Relaxed structures: Gd3Au3Bi4

In Gd3Au3Bi4, one Bi atom in 16 was replaced by Si, Sn or Sb. All runs used one cell of 40 atoms, in which the atoms and the lattice relaxed.

Gd3Au3Bi4 (I-43d), spin-polarized, relaxed in PBEsol:
{"group": "I-43d", "cell": {"a": 10.059}, "sites": [["Au", "12a", 0, 0.25, 0.375], ["Bi", "16c", 0.0908, 0.4092, 0.5908], ["Gd", "12b", 0, 0.25, 0.875]]}

Gd3Au3Bi4 (I-43d), spin-polarized, relaxed in r2SCAN:
{"group": "I-43d", "cell": {"a": 10.16}, "sites": [["Au", "12a", 0, 0.25, 0.375], ["Bi", "16c", 0.089, 0.411, 0.589], ["Gd", "12b", 0, 0.25, 0.875]]}

Gd3Au3Bi4 (I-43d), spin-polarized, relaxed in HSE06:
{"group": "I-43d", "cell": {"a": 10.145}, "sites": [["Au", "12a", 0, 0.25, 0.375], ["Bi", "16c", 0.089, 0.411, 0.589], ["Gd", "12b", 0, 0.25, 0.875]]}

Si substituting for Bi in Gd3Au3Bi4 (I-43d), 1 in 16, spin-polarized, relaxed in PBEsol:
{"group": "R3", "cell": {"a": 14.145, "c": 17.428}, "sites": [["Au", "9b", 0.031, 0.1843, 0.2065], ["Au", "9b", 0.0422, 0.21, 0.7084], ["Au", "9b", 0.0443, 0.8339, 0.957], ["Au", "9b", 0.0446, 0.8354, 0.4596], ["Bi", "3a", 0, 0, 0.4096], ["Bi", "3a", 0, 0, 0.6577], ["Bi", "3a", 0, 0, 0.9093], ["Bi", "9b", 0.044, 0.2712, 0.3609], ["Bi", "9b", 0.0461, 0.7729, 0.6137], ["Bi", "9b", 0.0465, 0.2782, 0.8626], ["Bi", "9b", 0.0478, 0.7743, 0.1136], ["Gd", "9b", 0.1646, 0.7049, 0.9594], ["Gd", "9b", 0.1655, 0.4536, 0.208], ["Gd", "9b", 0.1665, 0.7077, 0.4579], ["Gd", "9b", 0.1737, 0.4647, 0.7102], ["Si", "3a", 0, 0, 0.1701]]}

Si substituting for Bi in Gd3Au3Bi4 (I-43d), 1 in 16, spin-polarized, relaxed in r2SCAN:
{"group": "R3", "cell": {"a": 14.317, "c": 17.567}, "sites": [["Au", "9b", 0.0299, 0.1832, 0.2056], ["Au", "9b", 0.0413, 0.2077, 0.7088], ["Au", "9b", 0.0434, 0.8342, 0.9578], ["Au", "9b", 0.0443, 0.8354, 0.4593], ["Bi", "3a", 0, 0, 0.4115], ["Bi", "3a", 0, 0, 0.6591], ["Bi", "3a", 0, 0, 0.9118], ["Bi", "9b", 0.0484, 0.274, 0.3595], ["Bi", "9b", 0.0491, 0.7745, 0.6129], ["Bi", "9b", 0.0496, 0.2794, 0.8622], ["Bi", "9b", 0.0499, 0.7757, 0.1134], ["Gd", "9b", 0.1637, 0.7054, 0.9595], ["Gd", "9b", 0.1645, 0.4533, 0.2067], ["Gd", "9b", 0.166, 0.7077, 0.458], ["Gd", "9b", 0.1692, 0.4593, 0.7083], ["Si", "3a", 0, 0, 0.1821]]}

Sn substituting for Bi in Gd3Au3Bi4 (I-43d), 1 in 16, spin-polarized, relaxed in PBEsol:
{"group": "R3", "cell": {"a": 14.214, "c": 17.394}, "sites": [["Au", "9b", 0.0366, 0.1993, 0.2083], ["Au", "9b", 0.0417, 0.2082, 0.7084], ["Au", "9b", 0.0424, 0.8343, 0.4589], ["Au", "9b", 0.0427, 0.8334, 0.9577], ["Bi", "3a", 0, 0, 0.4082], ["Bi", "3a", 0, 0, 0.6576], ["Bi", "3a", 0, 0, 0.91], ["Bi", "9b", 0.0454, 0.2742, 0.8632], ["Bi", "9b", 0.0455, 0.2727, 0.363], ["Bi", "9b", 0.0458, 0.7727, 0.6137], ["Bi", "9b", 0.0475, 0.7742, 0.1138], ["Gd", "9b", 0.1659, 0.7069, 0.9586], ["Gd", "9b", 0.1659, 0.4562, 0.2082], ["Gd", "9b", 0.166, 0.708, 0.4583], ["Gd", "9b", 0.1687, 0.4602, 0.7094], ["Sn", "3a", 0, 0, 0.1602]]}

Sn substituting for Bi in Gd3Au3Bi4 (I-43d), 1 in 16, spin-polarized, relaxed in r2SCAN:
{"group": "R3", "cell": {"a": 14.373, "c": 17.548}, "sites": [["Au", "9b", 0.0361, 0.1985, 0.2082], ["Au", "9b", 0.0417, 0.2079, 0.7085], ["Au", "9b", 0.0427, 0.8334, 0.9579], ["Au", "9b", 0.0428, 0.8347, 0.4586], ["Bi", "3a", 0, 0, 0.4104], ["Bi", "3a", 0, 0, 0.6602], ["Bi", "3a", 0, 0, 0.9128], ["Bi", "9b", 0.0475, 0.2754, 0.8628], ["Bi", "9b", 0.0482, 0.2746, 0.3621], ["Bi", "9b", 0.0485, 0.7741, 0.613], ["Bi", "9b", 0.05, 0.7749, 0.1133], ["Gd", "9b", 0.1654, 0.7071, 0.958], ["Gd", "9b", 0.166, 0.4561, 0.2077], ["Gd", "9b", 0.1663, 0.7082, 0.4583], ["Gd", "9b", 0.1683, 0.4593, 0.7089], ["Sn", "3a", 0, 0, 0.1648]]}

Sb substituting for Bi in Gd3Au3Bi4 (I-43d), 1 in 16, spin-polarized, relaxed in PBEsol:
{"group": "R3", "cell": {"a": 14.194, "c": 17.43}, "sites": [["Au", "9b", 0.0397, 0.2034, 0.208], ["Au", "9b", 0.0423, 0.8334, 0.9578], ["Au", "9b", 0.0423, 0.2093, 0.7083], ["Au", "9b", 0.0424, 0.8338, 0.4586], ["Bi", "3a", 0, 0, 0.4097], ["Bi", "3a", 0, 0, 0.659], ["Bi", "3a", 0, 0, 0.9088], ["Bi", "9b", 0.045, 0.2724, 0.363], ["Bi", "9b", 0.0456, 0.7727, 0.6135], ["Bi", "9b", 0.0458, 0.7729, 0.1134], ["Bi", "9b", 0.0458, 0.274, 0.8634], ["Gd", "9b", 0.166, 0.4568, 0.2082], ["Gd", "9b", 0.1667, 0.7078, 0.9587], ["Gd", "9b", 0.1668, 0.7083, 0.458], ["Gd", "9b", 0.1695, 0.4612, 0.7091], ["Sb", "3a", 0, 0, 0.1622]]}

Sb substituting for Bi in Gd3Au3Bi4 (I-43d), 1 in 16, spin-polarized, relaxed in r2SCAN:
{"group": "R3", "cell": {"a": 14.34, "c": 17.614}, "sites": [["Au", "9b", 0.0398, 0.2032, 0.2081], ["Au", "9b", 0.0424, 0.2094, 0.7083], ["Au", "9b", 0.0425, 0.8338, 0.4586], ["Au", "9b", 0.0425, 0.8336, 0.9578], ["Bi", "3a", 0, 0, 0.4115], ["Bi", "3a", 0, 0, 0.6607], ["Bi", "3a", 0, 0, 0.9106], ["Bi", "9b", 0.0474, 0.2736, 0.3624], ["Bi", "9b", 0.0479, 0.7737, 0.6128], ["Bi", "9b", 0.0481, 0.2752, 0.8627], ["Bi", "9b", 0.0483, 0.774, 0.1128], ["Gd", "9b", 0.1659, 0.4568, 0.2082], ["Gd", "9b", 0.1668, 0.7083, 0.458], ["Gd", "9b", 0.1669, 0.708, 0.9588], ["Gd", "9b", 0.1698, 0.4612, 0.7092], ["Sb", "3a", 0, 0, 0.1639]]}

Sb substituting for Bi in Gd3Au3Bi4 (I-43d), 1 in 16, spin-polarized, relaxed in HSE06:
{"group": "R3", "cell": {"a": 14.319, "c": 17.583}, "sites": [["Au", "9b", 0.04, 0.2037, 0.2081], ["Au", "9b", 0.0422, 0.8337, 0.4586], ["Au", "9b", 0.0423, 0.2093, 0.7082], ["Au", "9b", 0.0424, 0.8335, 0.9579], ["Bi", "3a", 0, 0, 0.4114], ["Bi", "3a", 0, 0, 0.6606], ["Bi", "3a", 0, 0, 0.9105], ["Bi", "9b", 0.0473, 0.2735, 0.3625], ["Bi", "9b", 0.0478, 0.7738, 0.6129], ["Bi", "9b", 0.048, 0.774, 0.1128], ["Bi", "9b", 0.048, 0.2751, 0.8628], ["Gd", "9b", 0.1658, 0.4568, 0.2082], ["Gd", "9b", 0.1667, 0.7082, 0.458], ["Gd", "9b", 0.1669, 0.708, 0.9588], ["Gd", "9b", 0.1697, 0.4612, 0.7092], ["Sb", "3a", 0, 0, 0.1638]]}
